Relaxed structures: C4O2S4

In C4O2S4, every S atom was replaced by Se or Te. Each began in the structure of C4O2S4, and the atoms and the lattice relaxed within its symmetry.

C4O2Se4 (P21/c), relaxed in rVV10 (our DFT code):
{"group": "P2_1/c", "cell": {"a": 4.053, "b": 11.756, "c": 7.925, "beta": 94.37}, "sites": [["C", "4e", 0.1226, 0.5778, 0.2242], ["C", "4e", 0.498, 0.5522, 0.5359], ["O", "4e", 0.0591, 0.1123, 0.3929], ["Se", "4e", 0.2792, 0.6753, 0.4164], ["Se", "4e", 0.2997, 0.0785, 0.7415]]}

C4O2Se4 (P21/c), relaxed in r2SCAN+D3(BJ) (our DFT code):
{"group": "P2_1/c", "cell": {"a": 4.043, "b": 11.951, "c": 7.883, "beta": 94.03}, "sites": [["C", "4e", 0.1353, 0.5757, 0.2251], ["C", "4e", 0.4991, 0.5513, 0.5354], ["O", "4e", 0.0397, 0.1097, 0.3927], ["Se", "4e", 0.2882, 0.6702, 0.4148], ["Se", "4e", 0.3007, 0.0764, 0.745]]}

C4O2Te4 (P21/c), relaxed in rVV10 (our DFT code):
{"group": "P2_1/c", "cell": {"a": 4.327, "b": 12.762, "c": 8.142, "beta": 91.36}, "sites": [["C", "4e", 0.1153, 0.5776, 0.2143], ["C", "4e", 0.4906, 0.5473, 0.5371], ["O", "4e", 0.0551, 0.1085, 0.3953], ["Te", "4e", 0.2637, 0.6774, 0.4224], ["Te", "4e", 0.3237, 0.079, 0.723]]}

C4O2Te4 (P21/c), relaxed in r2SCAN+D3(BJ) (our DFT code):
{"group": "P2_1/c", "cell": {"a": 4.33, "b": 12.947, "c": 8.109, "beta": 91.56}, "sites": [["C", "4e", 0.1278, 0.5745, 0.2131], ["C", "4e", 0.4902, 0.5466, 0.5366], ["O", "4e", 0.0358, 0.1048, 0.3984], ["Te", "4e", 0.2693, 0.6716, 0.4186], ["Te", "4e", 0.3261, 0.078, 0.7266]]}

C4O2Se4 (P21/c), held on the lattice of C4O2S4, relaxed in HSE06+D3 (VASP):
{"group": "P2_1/c", "cell": {"a": 4.037, "b": 10.933, "c": 8.438, "beta": 105.03}, "sites": [["C", "4e", 0.0379, 0.5973, 0.2486], ["C", "4e", 0.4789, 0.0547, 0.9626], ["O", "4e", 0.1878, 0.1384, 0.3611], ["Se", "4e", 0.1956, 0.0682, 0.7497], ["Se", "4e", 0.2895, 0.6921, 0.431]]}

C4O2Se4 (P21/c), held on the lattice of C4O2S4, relaxed in rVV10 (our DFT code):
{"group": "P2_1/c", "cell": {"a": 3.87, "b": 10.719, "c": 8.106, "beta": 101.32}, "sites": [["C", "4e", 0.0292, 0.5983, 0.2439], ["C", "4e", 0.4864, 0.0559, 0.9606], ["O", "4e", 0.2053, 0.138, 0.3652], ["Se", "4e", 0.2229, 0.0705, 0.7378], ["Se", "4e", 0.2774, 0.6985, 0.4322]]}

C4O2Se4 (P21/c), held on the lattice of C4O2S4, relaxed in r2SCAN+D3(BJ) (our DFT code):
{"group": "P2_1/c", "cell": {"a": 3.876, "b": 10.732, "c": 8.208, "beta": 102.38}, "sites": [["C", "4e", 0.0303, 0.5986, 0.2482], ["C", "4e", 0.4839, 0.0555, 0.9609], ["O", "4e", 0.2015, 0.1392, 0.3599], ["Se", "4e", 0.2105, 0.0689, 0.7442], ["Se", "4e", 0.2797, 0.6957, 0.4338]]}
